Crystal record: Sc4InGaN6 (P2/m)

The starting structure is that of ScN (Fm-3m), with 1/6 of the Sc replaced by Ga and 1/6 of the Sc replaced by In in one ordered arrangement.

Method
We optimised the atoms and lattice with plane-wave HSE06 in our DFT code, keeping the symmetry. We then ran rSCAN (VASP) on the result. For comparison we relaxed it with r2SCAN (our DFT code) and the machine-learned potential PET-OMat-S.

Computing times, on virtual CPUs of a shared AMD EPYC server
Method | k-points | One run
HSE06 (our DFT code) | 5×8×4 | 91 s on 2 CPUs
HSE06 (VASP) | 3×5×2 | not given
r2SCAN (our DFT code) | 5×8×4 | 45 s on 1 CPU
rSCAN (VASP) | 5×8×4 | not given
LMBJ (VASP) | 5×8×4 | not given
TPSSh (VASP) | 3×5×2 | not given
PET-OMat-S | n/a | under 1 s on 1 CPU
One run is the wall time to compute the 12-atom cell from scratch, at fixed geometry with those k-points, plus any analysis of its bands, orbitals and charges, which differs between methods. Semilocal runs correct the energies, forces and stresses of HSE06 (VASP) for a coarse k-mesh, and a single run's time leaves them out.

Structure
Monoclinic, P2/m (No. 10), with a = 5.509 Å, b = 3.179 Å, c = 7.665 Å, β = 90.0°
N 2m (0.177, 0, 0.331), 2n (0.658, 1/2, 0.337), 1b (0, 1/2, 0), 1d (1/2, 0, 0)
Sc 2m (0.831, 0, 0.169), 2n (0.335, 1/2, 0.170)
Ga 1g (1/2, 0, 1/2)
In 1f (0, 1/2, 1/2)

Sc has 6 N at 2.19 to 2.27 Å; In has 6 N at 2.26 to 2.27 Å; Ga has 6 N at 2.20 Å.

Properties
Property | Method and value
Band gap (eV) | HSE06 gives 1.99, r2SCAN gives 1.30, rSCAN gives 1.28
Formation energy (eV/atom) | HSE06 gives −1.325, r2SCAN gives −1.439, PET-OMat-S gives −1.239
Volume per atom (Å³) | HSE06 gives 11.19, r2SCAN gives 11.27, PET-OMat-S gives 11.51
Bulk modulus (GPa) | PET-OMat-S gives 188
Shear modulus (GPa) | PET-OMat-S gives 102
Debye temperature from elasticity (K) | PET-OMat-S gives 639
Highest TO phonon at Γ (cm⁻¹) | r2SCAN gives 669, PET-OMat-S gives 633

In HSE06 the gap is indirect; the valence edge is mainly N p. All-electron LDA in the program FLEUR disagrees on the band gap, giving 0.78 eV.

Stability
At 0 K, PBEsol in our DFT code finds no imaginary vibration at the zone centre.